BaCdCu4O6 (Pmm2)

This crystal was modelled from CaCu2O3 (Pmmn) by replacing 50% of the Ca by Cd in an ordered pattern, then replacing Ca by Ba.

Structure relaxed by r2SCAN in the program VASP. Relaxed separately: PBEsol (Quantum ESPRESSO) and the machine-learned potential SevenNet-0.

Computing times, on virtual CPUs of a shared Intel Xeon server
Method | k-points | One run
r2SCAN (VASP) | 8×3×9 | not given
r2SCAN (GPAW) | 8×3×9 | 6.7 min on 8 CPUs
PBEsol (Quantum ESPRESSO) | 8×3×9 | not given
rMS-RPBEl (VASP) | 8×3×9 | not given
SevenNet-0 | n/a | under 1 s on 1 CPU
One run is the wall time to compute the 12-atom cell from scratch, at fixed geometry with those k-points, plus any analysis of its bands, orbitals and charges, which differs between methods.

An atom moved by 0.8 Å as the cell relaxed, so its bonds may not be those that it was built with. The density of states is a broadened average over interpolated bands, and can be 20% or more from the value at the Fermi level itself.

data_BaCdCu4O6
_symmetry_space_group_name_H-M 'Pmm2'
_symmetry_Int_Tables_number 25
_cell_length_a 3.983
_cell_length_b 10.677
_cell_length_c 3.788
_cell_angle_alpha 90
_cell_angle_beta 90
_cell_angle_gamma 90
loop_
_atom_site_label
_atom_site_fract_x
_atom_site_fract_y
_atom_site_fract_z
O1 0 0.5 0.3443
O2 0.5 0 0.8543
O3 0 0.1505 0.5452
O4 0.5 0.3082 0.3844
Cd1 0 0 0.1016
Ba1 0.5 0.5 0.8742
Cu1 0 0.321 0.39
Cu2 0.5 0.1492 0.5932

Property | Method and value
Formation energy (eV/atom) | r2SCAN gives −1.173, PBEsol gives −1.018, SevenNet-0 gives −1.015
Volume per atom (Å³) | r2SCAN gives 13.42, PBEsol gives 13.26, SevenNet-0 gives 13.99
Bulk modulus (GPa) | SevenNet-0 gives 70
Density of states within 0.4 eV of E_F (states/eV per atom) | r2SCAN gives 0.30, PBEsol gives 0.30

It has no band gap in r2SCAN, and the states at the Fermi level are mainly Cu d and O p.

At 0 K, SevenNet-0 finds no imaginary vibration in a supercell of 48 atoms.